Relaxed structures: TiMnAl2

One point defect at a time was put into TiMnAl2: Ti vacancy; Al-on-Mn antisite; C interstitial. The perfect cell has 32 atoms. Its lattice was held, and the atoms relaxed.

TiMnAl2 (P4/mmm), spin-polarized, relaxed in r2SCAN:
{"group": "P4/mmm", "cell": {"a": 2.797, "c": 7.653}, "sites": [["Al", "2h", 0.5, 0.5, 0.2687], ["Mn", "1b", 0, 0, 0.5], ["Ti", "1a", 0, 0, 0]]}

A neutral Ti vacancy in TiMnAl2 (P4/mmm), 32-atom cell, spin-polarized, relaxed in r2SCAN:
{"group": "I4/mmm", "cell": {"a": 7.912, "c": 15.305}, "sites": [["Al", "16n", 0, 0.2488, 0.1336], ["Al", "16n", 0, 0.2509, 0.3669], ["Mn", "4d", 0, 0.5, 0.25], ["Mn", "4e", 0, 0, 0.2528], ["Mn", "8f", 0.25, 0.25, 0.25], ["Ti", "2b", 0, 0, 0.5], ["Ti", "4c", 0, 0.5, 0], ["Ti", "8h", 0.2439, 0.2439, 0]]}

A neutral Ti vacancy in TiMnAl2 (P4/mmm), 32-atom cell, spin-polarized, relaxed in PBEsol:
{"group": "I4/mmm", "cell": {"a": 7.846, "c": 14.784}, "sites": [["Al", "16n", 0, 0.2498, 0.1371], ["Al", "16n", 0, 0.2503, 0.3638], ["Mn", "4d", 0, 0.5, 0.25], ["Mn", "4e", 0, 0, 0.2518], ["Mn", "8f", 0.25, 0.25, 0.25], ["Ti", "2b", 0, 0, 0.5], ["Ti", "4c", 0, 0.5, 0], ["Ti", "8h", 0.2457, 0.2457, 0]]}

A neutral Al-on-Mn antisite in TiMnAl2 (P4/mmm), 32-atom cell, spin-polarized, relaxed in r2SCAN:
{"group": "I4/mmm", "cell": {"a": 7.912, "c": 15.305}, "sites": [["Al", "2a", 0, 0, 0], ["Al", "16n", 0, 0.2505, 0.3851], ["Al", "16n", 0, 0.254, 0.12], ["Mn", "2b", 0, 0, 0.5], ["Mn", "4c", 0, 0.5, 0], ["Mn", "8h", 0.2425, 0.2425, 0], ["Ti", "4d", 0, 0.5, 0.25], ["Ti", "4e", 0, 0, 0.2543], ["Ti", "8f", 0.25, 0.25, 0.25]]}

A neutral Al-on-Mn antisite in TiMnAl2 (P4/mmm), 32-atom cell, spin-polarized, relaxed in PBEsol:
{"group": "I4/mmm", "cell": {"a": 7.846, "c": 14.784}, "sites": [["Al", "2a", 0, 0, 0], ["Al", "16n", 0, 0.2509, 0.389], ["Al", "16n", 0, 0.255, 0.1179], ["Mn", "2b", 0, 0, 0.5], ["Mn", "4c", 0, 0.5, 0], ["Mn", "8h", 0.2424, 0.2424, 0], ["Ti", "4d", 0, 0.5, 0.25], ["Ti", "4e", 0, 0, 0.2563], ["Ti", "8f", 0.25, 0.25, 0.25]]}

A neutral C interstitial in TiMnAl2 (P4/mmm), 32-atom cell, spin-polarized, relaxed in r2SCAN:
{"group": "I4/mmm", "cell": {"a": 7.912, "c": 15.305}, "sites": [["Al", "4e", 0, 0, 0.1343], ["Al", "4e", 0, 0, 0.3634], ["Al", "8g", 0, 0.5, 0.1352], ["Al", "16m", 0.2478, 0.2478, 0.3653], ["C", "2a", 0, 0, 0], ["Mn", "16n", 0, 0.2499, 0.2475], ["Ti", "8i", 0, 0.2595, 0], ["Ti", "8j", 0, 0.2455, 0.5]]}

A neutral C interstitial in TiMnAl2 (P4/mmm), 32-atom cell, spin-polarized, relaxed in PBEsol:
{"group": "I4/mmm", "cell": {"a": 7.846, "c": 14.784}, "sites": [["Al", "4e", 0, 0, 0.1377], ["Al", "4e", 0, 0, 0.3615], ["Al", "8g", 0, 0.5, 0.1394], ["Al", "16m", 0.2479, 0.2479, 0.3619], ["C", "2a", 0, 0, 0], ["Mn", "16n", 0, 0.2484, 0.2479], ["Ti", "8i", 0, 0.2626, 0], ["Ti", "8j", 0, 0.2449, 0.5]]}
